Relaxed structures from a DFT study of interstitial N in CeO2 (Fm-3m)

They can include metastable forms and reference structures, such as a clean host or a free molecule. Learned potentials proposed many of the starting structures, and made any amorphous part.

A periodic cell (Ce20NO40, charge -1), relaxed in HSE06:
61
Lattice="-2.7188 5.4377 8.1565 8.1565 5.4377 2.7188 -8.1565 5.4377 -2.7188" pbc="T T T"
O -4.097 4.023 -1.357
N -6.788 6.818 -1.349
O -5.991 7.605 -0.553
Ce -2.735 2.691 -0.012
Ce -5.433 5.39 0.006
Ce -2.738 8.127 -0.031
O 1.278 4.252 1.276
O -1.38 6.783 1.34
O 1.35 6.858 1.347
O -4.105 9.48 1.329
O -1.382 9.498 1.335
O 1.329 9.518 1.335
O -4.099 4.048 1.355
O -1.407 4.052 1.357
O -4.078 6.761 1.365
O 4.066 6.762 1.378
O -6.883 6.709 1.53
Ce -0.052 2.725 2.725
Ce -2.736 5.423 2.705
Ce 2.688 5.415 2.694
Ce -5.47 8.121 2.704
Ce -0.014 8.147 2.695
Ce -2.742 10.851 2.692
O 1.34 6.765 4.048
O 6.761 6.765 4.049
O -4.085 9.483 4.047
O -1.38 9.504 4.044
O -1.377 4.076 4.073
O 1.331 4.071 4.087
O -4.087 6.773 4.065
O -1.376 6.787 4.055
O 4.053 6.768 4.074
O -9.528 9.503 4.069
O -6.81 9.498 4.064
O 1.352 9.461 4.054
O -4.105 12.212 4.058
O -1.41 12.231 4.051
Ce -0.012 5.426 5.424
Ce -2.729 8.137 5.415
Ce 2.702 8.126 5.417
Ce -5.432 10.847 5.416
Ce -0.019 10.855 5.436
Ce -2.729 13.578 5.425
O 1.334 6.788 6.746
O -6.628 12.14 6.711
O -4.091 6.782 6.782
O -1.385 6.769 6.761
O -4.09 9.492 6.777
O -1.369 9.483 6.752
O 1.358 9.501 6.78
O 4.068 9.494 6.787
O -4.022 12.236 6.775
O -1.343 12.227 6.778
O 1.367 12.226 6.863
Ce 0.01 8.16 8.108
Ce -2.73 10.881 8.136
Ce 2.71 10.86 8.154
Ce -0.008 13.58 8.153
O 1.368 9.507 9.489
O 4.072 9.5 9.504
Ce 5.425 10.856 10.858

A periodic cell (Ce20NO40, charge -2, net moment 1 μB), relaxed in HSE06:
61
Lattice="-2.7188 5.4377 8.1565 8.1565 5.4377 2.7188 -8.1565 5.4377 -2.7188" pbc="T T T"
O -6.804 6.804 -1.381
Ce -0.015 0.04 0.04
Ce -2.719 2.718 -0.003
Ce -5.422 5.396 -0.046
Ce -0.01 5.409 0.028
Ce -2.719 8.156 -0.003
O -4.085 4.068 1.346
O -1.367 4.073 1.344
O 1.359 4.077 1.343
O -6.685 6.676 1.265
O -4.059 6.806 1.345
O -1.357 6.804 1.358
O 1.36 6.796 1.369
O 4.086 6.801 1.369
O -4.066 9.502 1.356
O -1.361 9.517 1.369
O 1.367 9.508 1.375
Ce -2.743 5.468 2.694
Ce 2.729 5.465 2.685
Ce -5.505 8.129 2.7
N -8.155 8.157 2.715
Ce 0.021 8.159 2.729
Ce -2.739 10.857 2.712
Ce 0.009 2.731 2.86
O -1.47 4.208 3.995
O 1.436 4.155 3.995
O -4.053 6.808 4.064
O -1.343 6.837 4.079
O 1.351 6.8 4.084
O 4.07 6.795 4.081
O 6.777 6.801 4.096
O -4.074 9.512 4.067
O -1.349 9.533 4.081
O 1.354 9.483 4.095
O -6.745 9.554 4.099
O -4.082 12.237 4.084
O -1.411 12.195 4.053
O -9.628 9.634 4.167
Ce -0.025 5.387 5.426
Ce 2.697 8.143 5.449
Ce -2.697 8.168 5.42
Ce -5.418 10.892 5.439
Ce 0.024 10.923 5.444
Ce -2.653 13.62 5.45
O -4.071 6.805 6.805
O -1.354 6.828 6.775
O 1.349 6.778 6.788
O -6.777 9.51 6.774
O -4.07 9.516 6.788
O -1.351 9.511 6.785
O 1.343 9.474 6.79
O 4.052 9.503 6.806
O -6.795 12.232 6.782
O -4.089 12.247 6.795
O 1.469 12.103 6.875
O -1.435 12.157 6.874
Ce -0.008 13.58 8.01
Ce -0.02 8.152 8.14
Ce 2.743 10.843 8.175
O 1.357 9.508 9.512
O 4.059 9.505 9.524

A periodic cell (Ce20NO40, charge -3), relaxed in HSE06:
61
Lattice="-2.7188 5.4377 8.1565 8.1565 5.4377 2.7188 -8.1565 5.4377 -2.7188" pbc="T T T"
O -4.062 4.071 -1.353
O -6.801 6.8 -1.381
Ce -0.017 0.042 0.039
Ce -2.718 2.718 -0.002
Ce -5.42 5.394 -0.044
Ce -0.016 5.394 0.038
Ce -2.719 8.156 -0.003
O -1.375 4.072 1.349
O 1.355 4.075 1.337
O -6.705 6.694 1.253
O -4.07 6.803 1.341
O -4.068 9.509 1.34
O -4.086 4.072 1.354
O -1.362 6.801 1.364
O 1.364 6.801 1.374
O 4.094 6.803 1.364
O -1.362 9.509 1.365
O 1.365 9.511 1.375
Ce -2.761 5.48 2.699
Ce 2.737 5.48 2.674
N -8.15 8.161 2.711
Ce -5.59 8.155 2.713
Ce 0.022 8.155 2.748
Ce -2.76 10.832 2.699
Ce -0.004 2.718 2.867
O -1.464 4.178 3.984
O 1.454 4.18 3.971
O -1.462 12.133 3.985
O -4.06 6.799 4.072
O -1.35 6.812 4.075
O 1.359 6.812 4.085
O 4.07 6.802 4.073
O 6.782 6.802 4.068
O -4.06 9.512 4.071
O -1.349 9.5 4.075
O 1.358 9.499 4.087
O -4.096 12.238 4.08
O -9.608 9.613 4.178
O -6.695 9.616 4.17
Ce -0.001 5.303 5.434
Ce -2.687 8.155 5.412
Ce 0 11.004 5.435
Ce -2.572 13.593 5.438
Ce 2.686 8.156 5.457
Ce -5.396 10.918 5.453
O -4.07 6.802 6.798
O -1.359 6.81 6.783
O 1.349 6.811 6.794
O -4.07 9.51 6.797
O -1.359 9.499 6.783
O 1.348 9.5 6.793
O 4.059 9.511 6.8
O -6.793 12.239 6.786
O -4.085 12.241 6.81
O -1.449 12.133 6.894
O 1.46 12.133 6.886
Ce 0.003 13.593 8.007
Ce -0.022 8.156 8.122
Ce 2.76 10.832 8.171
O 1.363 9.51 9.505
O 4.07 9.509 9.528

A periodic cell (Ce20NO40, charge +3), relaxed in DD-RSH-CAM:
61
Lattice="-2.7188 5.4377 8.1565 8.1565 5.4377 2.7188 -8.1565 5.4377 -2.7188" pbc="T T T"
O -4.082 4.082 -1.338
O -4.256 6.814 -1.328
Ce -2.801 2.787 -0.104
Ce -0.008 5.419 0.045
Ce -2.787 8.096 0.014
Ce -5.403 5.378 0.089
N 0.059 2.035 0.692
O -0.979 1.542 1.169
O 1.074 1.53 1.199
O -4.107 4.076 1.306
O 1.35 6.837 1.338
O -6.791 6.884 1.304
O -1.398 9.572 1.295
O 1.362 9.583 1.308
O -4.069 6.76 1.386
O -1.359 6.844 1.357
O -4.108 9.474 1.37
O -1.374 4.137 1.46
O 1.41 4.148 1.477
Ce -2.695 5.475 2.728
Ce 2.763 5.478 2.697
Ce 0.011 8.168 2.714
Ce -5.421 8.143 2.766
Ce -2.804 10.745 2.785
Ce 0.009 3.025 3.085
O -9.522 9.362 4.04
O -1.384 12.29 3.982
O -4.058 6.799 4.086
O 4.294 6.787 4.068
O -1.306 6.852 4.08
O 1.454 6.854 4.069
O -4.075 9.491 4.092
O -1.37 9.539 4.081
O -6.798 9.55 4.14
O 1.355 9.556 4.06
O -4.1 12.166 4.074
O -1.353 4.171 4.187
O 1.379 4.182 4.205
Ce 2.771 8.165 5.418
Ce -0.027 10.876 5.407
Ce -2.777 13.451 5.38
Ce 0.052 5.561 5.513
Ce -2.695 8.102 5.49
Ce -5.468 10.859 5.459
O 4.096 9.482 6.74
O -1.399 12.145 6.744
O -4.1 6.662 6.762
O -1.332 6.694 6.784
O 1.391 6.875 6.816
O -4.085 9.447 6.816
O -1.324 9.47 6.817
O 1.379 9.55 6.751
O -4.159 12.147 6.807
O 1.356 12.246 6.771
Ce -2.735 15.913 7.902
Ce 0.133 8.299 8.086
Ce 2.742 10.894 8.108
Ce 0.003 13.554 8.131
O 4.068 9.355 9.431
O 1.398 9.55 9.475
O 1.341 12.271 9.497

A periodic cell (Ce20NO40, charge +2, net moment 1 μB), relaxed in DD-RSH-CAM:
61
Lattice="-2.7188 5.4377 8.1565 8.1565 5.4377 2.7188 -8.1565 5.4377 -2.7188" pbc="T T T"
O -4.068 4.078 -1.339
O -4.237 6.805 -1.344
Ce -2.763 2.774 -0.077
Ce -0.005 5.42 0.036
Ce -2.763 8.114 0.007
Ce -5.412 5.386 0.07
N 0.018 2.025 0.695
O -1.061 1.466 1.256
O 1.105 1.477 1.253
O -4.114 4.078 1.31
O -1.353 6.837 1.349
O 1.351 6.839 1.347
O -6.785 6.86 1.335
O -1.386 9.545 1.313
O 1.371 9.558 1.32
O -1.399 4.154 1.434
O 1.42 4.167 1.445
O -4.066 6.771 1.37
O -4.094 9.491 1.37
Ce -2.701 5.473 2.721
Ce 2.76 5.473 2.7
Ce 0.008 8.165 2.706
Ce -5.425 8.15 2.751
Ce -2.778 10.774 2.782
Ce 0.011 2.951 2.981
O -1.376 12.274 4.035
O -1.344 4.137 4.147
O -4.067 6.807 4.07
O -1.32 6.835 4.062
O 1.444 6.839 4.076
O 4.262 6.795 4.079
O -9.519 9.417 4.054
O -6.792 9.539 4.119
O -4.068 9.507 4.085
O -1.368 9.534 4.079
O 1.354 9.551 4.061
O -4.087 12.189 4.077
O 1.374 4.147 4.157
Ce 2.761 8.164 5.426
Ce -0.017 10.883 5.417
Ce -2.755 13.496 5.4
Ce 0.046 5.521 5.479
Ce -2.699 8.111 5.48
Ce -5.461 10.864 5.451
O -4.112 6.69 6.735
O -1.307 6.72 6.745
O 1.394 6.85 6.812
O -4.083 9.464 6.808
O -1.335 9.483 6.809
O 1.364 9.532 6.762
O 4.091 9.494 6.754
O -4.153 12.173 6.798
O -1.393 12.174 6.772
O 1.355 12.239 6.784
Ce -2.725 16.03 7.955
Ce 0.086 8.26 8.097
Ce 2.732 10.883 8.116
Ce 0.001 13.565 8.142
O 4.087 9.404 9.457
O 1.399 9.533 9.483
O 1.343 12.264 9.508

A periodic cell (Ce20NO40, charge +1), relaxed in DD-RSH-CAM:
61
Lattice="-2.7188 5.4377 8.1565 8.1565 5.4377 2.7188 -8.1565 5.4377 -2.7188" pbc="T T T"
O -7.005 6.822 -1.377
O -4.212 6.802 -1.36
O -4.054 4.081 -1.344
Ce -2.746 2.773 -0.068
Ce -0.003 5.425 0.026
Ce -2.74 8.136 0.002
Ce -5.429 5.393 0.058
N 0.01 1.976 0.736
O -4.124 4.084 1.315
O -1.352 6.822 1.343
O -1.382 9.508 1.334
O 1.382 9.517 1.339
O -1.423 4.152 1.396
O 1.436 4.163 1.406
O -6.779 6.829 1.374
O -4.068 6.783 1.352
O 1.347 6.823 1.354
O 4.054 6.826 1.359
O -4.089 9.503 1.367
Ce -2.707 5.468 2.712
Ce 2.753 5.464 2.702
Ce -5.434 8.156 2.734
Ce 0.005 8.163 2.694
Ce -2.749 10.797 2.772
Ce 0.009 2.884 2.86
O -1.353 4.122 4.109
O 1.37 4.125 4.118
O -4.07 6.811 4.056
O -1.33 6.823 4.052
O 1.433 6.825 4.074
O 4.235 6.806 4.08
O 7.031 6.817 4.062
O -9.507 9.462 4.051
O -6.787 9.534 4.102
O -4.059 9.52 4.078
O -1.366 9.529 4.081
O 1.348 9.541 4.07
O -4.079 12.207 4.072
O -1.373 12.254 4.082
Ce 2.752 8.159 5.426
Ce -5.453 10.88 5.438
Ce -0.012 10.896 5.423
Ce -2.735 13.54 5.415
Ce 0.033 5.487 5.455
Ce -2.701 8.125 5.464
O -4.131 6.739 6.722
O -1.287 6.756 6.73
O 1.399 6.837 6.802
O -4.075 9.488 6.797
O -1.345 9.497 6.804
O 1.352 9.519 6.78
O 4.082 9.504 6.763
O -4.14 12.2 6.794
O -1.387 12.202 6.795
O 1.354 12.238 6.798
Ce -2.715 16.156 8.008
Ce 0.06 8.233 8.104
Ce 2.73 10.886 8.129
Ce -0.011 13.577 8.149
O 1.405 9.531 9.491
O 4.094 9.455 9.47

A periodic cell (Ce20NO40, net moment 1 μB), relaxed in DD-RSH-CAM:
61
Lattice="-2.7188 5.4377 8.1565 8.1565 5.4377 2.7188 -8.1565 5.4377 -2.7188" pbc="T T T"
N -6.82 6.938 -1.38
O -4.108 3.944 -1.324
O -6.076 7.698 -0.643
Ce -2.708 2.652 -0.007
Ce -2.759 8.106 -0.034
Ce -5.369 5.312 0.065
O 1.311 4.361 1.303
O -1.387 6.708 1.332
O 1.343 6.983 1.342
O -1.393 9.42 1.342
O -4.127 9.531 1.308
O 1.337 9.67 1.346
O -1.388 3.979 1.385
O -4.071 4.091 1.366
O 4.062 6.684 1.391
O -4.096 6.794 1.353
O -6.844 6.643 1.484
Ce -2.727 5.444 2.72
Ce 2.685 5.421 2.693
Ce -5.48 8.125 2.704
Ce -0.009 8.161 2.692
Ce -2.753 10.833 2.682
Ce -0.118 2.752 2.794
O 6.741 6.697 4.032
O -1.368 6.854 4.037
O -4.07 9.415 4.033
O 1.4 9.387 4.034
O -1.409 12.304 4.048
O 1.288 3.997 4.118
O -1.398 4.141 4.092
O -4.082 6.718 4.051
O 1.353 6.69 4.056
O 4.061 6.82 4.088
O -9.529 9.419 4.077
O -6.797 9.572 4.091
O -1.351 9.578 4.056
O -4.103 12.138 4.072
Ce -0.006 5.43 5.432
Ce -2.715 8.133 5.41
Ce 2.73 8.103 5.421
Ce -5.427 10.839 5.437
Ce -0.017 10.865 5.422
Ce -2.754 13.571 5.44
O -1.389 6.702 6.731
O 1.354 9.571 6.739
O -4.097 6.832 6.76
O 1.343 6.863 6.765
O -1.357 9.405 6.768
O 4.057 9.423 6.798
O -4.089 9.552 6.785
O -6.679 12.056 6.768
O -1.35 12.137 6.77
O -4.05 12.301 6.779
O 1.37 12.297 6.861
Ce 0.07 8.189 8.042
Ce -2.727 10.885 8.143
Ce 2.708 10.869 8.147
Ce -0.01 13.591 8.154
O 1.402 9.429 9.433
O 4.089 9.561 9.523
Ce 5.393 10.817 10.823

A periodic cell (Ce20NO40, charge -1), relaxed in DD-RSH-CAM:
61
Lattice="-2.7188 5.4377 8.1565 8.1565 5.4377 2.7188 -8.1565 5.4377 -2.7188" pbc="T T T"
O -4.113 4.023 -1.353
N -6.806 6.809 -1.365
O -5.998 7.598 -0.558
Ce -2.74 2.693 -0.004
Ce -5.438 5.407 0.001
Ce -2.735 8.126 -0.032
O 1.283 4.259 1.287
O -1.376 6.768 1.33
O 1.349 6.864 1.342
O -4.106 9.492 1.322
O -1.386 9.486 1.348
O 1.323 9.512 1.332
O -1.394 4.037 1.359
O -4.095 4.06 1.358
O -4.074 6.769 1.362
O 4.063 6.754 1.391
O -6.875 6.703 1.539
Ce -0.037 2.72 2.722
Ce -2.733 5.418 2.702
Ce 2.688 5.415 2.697
Ce -5.464 8.121 2.707
Ce -0.009 8.152 2.692
Ce -2.739 10.854 2.693
O -1.375 6.795 4.044
O 1.339 6.757 4.048
O 6.741 6.755 4.042
O -4.071 9.469 4.038
O 1.361 9.46 4.041
O -1.405 12.242 4.045
O -1.369 4.085 4.07
O 1.328 4.059 4.088
O -4.082 6.762 4.059
O 4.045 6.782 4.083
O -9.521 9.481 4.066
O -6.797 9.514 4.064
O -1.369 9.516 4.061
O -4.111 12.201 4.061
Ce -0.013 5.428 5.425
Ce -2.726 8.135 5.416
Ce 2.698 8.132 5.418
Ce -0.017 10.85 5.439
Ce -5.433 10.852 5.414
Ce -2.723 13.578 5.42
O -1.394 6.75 6.742
O -6.623 12.136 6.718
O -4.101 6.801 6.776
O 1.322 6.807 6.752
O -4.103 9.515 6.774
O -1.379 9.455 6.774
O 1.35 9.517 6.773
O 4.068 9.482 6.793
O -1.336 12.201 6.776
O -4.015 12.262 6.766
O 1.373 12.24 6.879
Ce 0 8.155 8.123
Ce -2.731 10.876 8.134
Ce 2.71 10.868 8.153
Ce -0.006 13.583 8.16
O 1.371 9.497 9.476
O 4.081 9.521 9.516
Ce 5.418 10.851 10.855

A periodic cell (Ce20NO40, charge -2, net moment 1 μB), relaxed in DD-RSH-CAM:
61
Lattice="-2.7188 5.4377 8.1565 8.1565 5.4377 2.7188 -8.1565 5.4377 -2.7188" pbc="T T T"
O -6.809 6.803 -1.385
Ce -5.422 5.393 -0.052
Ce -0.015 0.043 0.047
Ce -2.719 2.718 -0.003
Ce -0.012 5.402 0.033
Ce -2.719 8.156 -0.003
O -4.088 4.075 1.344
O -1.371 4.072 1.349
O 1.359 4.077 1.339
O -6.684 6.676 1.256
O -4.065 6.813 1.34
O -1.36 6.801 1.36
O 1.36 6.797 1.373
O 4.09 6.802 1.364
O -4.066 9.505 1.355
O -1.358 9.519 1.371
O 1.372 9.509 1.379
Ce -2.748 5.473 2.692
Ce 2.731 5.471 2.68
Ce -5.519 8.127 2.692
N -8.155 8.157 2.715
Ce 0.025 8.159 2.737
Ce -2.742 10.856 2.712
Ce 0.008 2.736 2.879
O -1.474 4.211 3.991
O 1.442 4.162 3.982
O -4.052 6.808 4.06
O -1.343 6.837 4.08
O 1.349 6.801 4.086
O 4.067 6.798 4.079
O 6.77 6.804 4.105
O -6.747 9.549 4.092
O -4.077 9.512 4.067
O -1.352 9.537 4.082
O 1.351 9.485 4.097
O -4.079 12.237 4.084
O -1.408 12.2 4.06
O -9.629 9.635 4.176
Ce -0.026 5.37 5.422
Ce -2.69 8.167 5.416
Ce -5.414 10.893 5.439
Ce 0.026 10.941 5.447
Ce 2.69 8.143 5.454
Ce -2.639 13.622 5.459
O -4.069 6.799 6.807
O -1.351 6.826 6.773
O 1.352 6.774 6.787
O -6.769 9.508 6.765
O -4.066 9.514 6.79
O -1.349 9.51 6.783
O 1.343 9.474 6.79
O 4.052 9.503 6.81
O -6.798 12.23 6.78
O -4.09 12.245 6.796
O -1.441 12.149 6.887
O 1.473 12.1 6.879
Ce -0.008 13.576 7.991
Ce -0.025 8.152 8.132
Ce 2.748 10.838 8.177
O 1.36 9.51 9.509
O 4.065 9.498 9.53

A periodic cell (Ce20NO40, charge -3), relaxed in DD-RSH-CAM:
61
Lattice="-2.7188 5.4377 8.1565 8.1565 5.4377 2.7188 -8.1565 5.4377 -2.7188" pbc="T T T"
O -6.803 6.799 -1.381
Ce -5.419 5.387 -0.052
Ce -0.017 0.049 0.047
Ce -2.718 2.718 -0.002
Ce -0.017 5.387 0.046
Ce -2.719 8.156 -0.002
O -6.705 6.689 1.247
O 1.354 4.076 1.337
O -4.077 6.804 1.335
O -4.074 9.508 1.334
O -4.09 4.075 1.352
O -1.381 4.07 1.355
O -1.364 6.799 1.367
O 1.366 6.8 1.374
O -1.364 9.512 1.368
O 1.367 9.512 1.375
Ce -2.768 5.487 2.698
Ce 2.738 5.487 2.666
N -8.151 8.161 2.711
Ce -5.619 8.155 2.707
Ce -2.768 10.825 2.698
Ce 0.028 8.155 2.758
Ce -0.009 2.718 2.896
O -1.47 4.183 3.983
O 1.454 4.185 3.965
O -1.469 12.128 3.985
O -4.06 6.798 4.07
O -1.35 6.811 4.077
O 1.358 6.811 4.085
O 4.067 6.8 4.071
O 6.776 6.804 4.075
O -4.06 9.512 4.07
O -1.349 9.501 4.076
O 1.357 9.5 4.086
O -4.096 12.237 4.082
O -9.609 9.618 4.185
O -6.688 9.622 4.17
Ce 0 5.279 5.435
Ce -2.677 8.155 5.406
Ce 0 11.028 5.435
Ce -2.545 13.593 5.444
Ce 2.676 8.155 5.463
Ce -5.388 10.925 5.453
O -4.067 6.8 6.8
O -1.358 6.809 6.783
O 1.349 6.811 6.793
O -6.775 9.507 6.797
O -4.066 9.513 6.799
O -1.358 9.5 6.783
O 1.348 9.501 6.792
O 4.059 9.511 6.802
O -6.791 12.237 6.783
O -4.079 12.243 6.815
O -1.45 12.128 6.901
O 1.466 12.128 6.887
Ce 0.008 13.593 7.979
Ce -0.028 8.155 8.111
Ce 2.768 10.825 8.171
O 1.364 9.512 9.501
O 4.076 9.508 9.534
O 1.381 12.242 9.515

A periodic cell (Ce20NO40, atomic moments summing to 0.8 μB), relaxed in r2SCAN:
61
Lattice="-2.7188 5.4377 8.1565 8.1565 5.4377 2.7188 -8.1565 5.4377 -2.7188" pbc="T T T"
N -6.872 6.855 -1.409
O -4.046 4.061 -1.321
O -4.123 6.784 -1.348
Ce -2.684 2.68 0.029
Ce -5.4 5.388 0.043
Ce 0.033 5.412 0.036
Ce -2.722 8.119 0.015
O 0.467 2.131 0.58
O -1.352 9.454 1.343
O -4.057 4.056 1.366
O -1.357 4.079 1.407
O 1.456 4.204 1.427
O -6.786 6.783 1.359
O -4.07 6.767 1.371
O -1.348 6.768 1.354
O 1.374 6.846 1.372
O -4.076 9.482 1.368
O 1.379 9.535 1.385
Ce -2.707 5.435 2.733
Ce 2.735 5.448 2.732
Ce -5.426 8.145 2.741
Ce 0.011 8.145 2.728
Ce -2.721 10.847 2.735
Ce -0.035 2.786 2.834
O -1.36 6.801 4.045
O -1.363 4.091 4.121
O 1.362 4.073 4.132
O -4.064 6.789 4.086
O 1.356 6.801 4.094
O 4.042 6.786 4.087
O -9.514 9.465 4.097
O -6.779 9.519 4.12
O -4.066 9.487 4.106
O -1.337 9.515 4.09
O 1.392 9.51 4.09
O -4.049 12.208 4.095
O -1.341 12.252 4.131
O 6.655 6.704 4.164
Ce 2.76 8.138 5.434
Ce 0.01 10.887 5.434
Ce 0.026 5.451 5.459
Ce -2.678 8.13 5.459
Ce -5.416 10.846 5.463
Ce -2.721 13.553 5.455
O -1.252 6.744 6.685
O -4.066 6.747 6.783
O 1.432 6.825 6.818
O -4.037 9.475 6.83
O -1.302 9.506 6.804
O 1.399 9.536 6.783
O 4.095 9.499 6.803
O -4.09 12.193 6.814
O -1.356 12.206 6.825
O 1.37 12.24 6.802
Ce 0.128 8.232 8.097
Ce -2.75 16.194 8.103
Ce 2.753 10.883 8.153
Ce 0.018 13.586 8.177
O 1.418 9.509 9.496
O 4.086 9.463 9.506
O 1.387 12.228 9.521
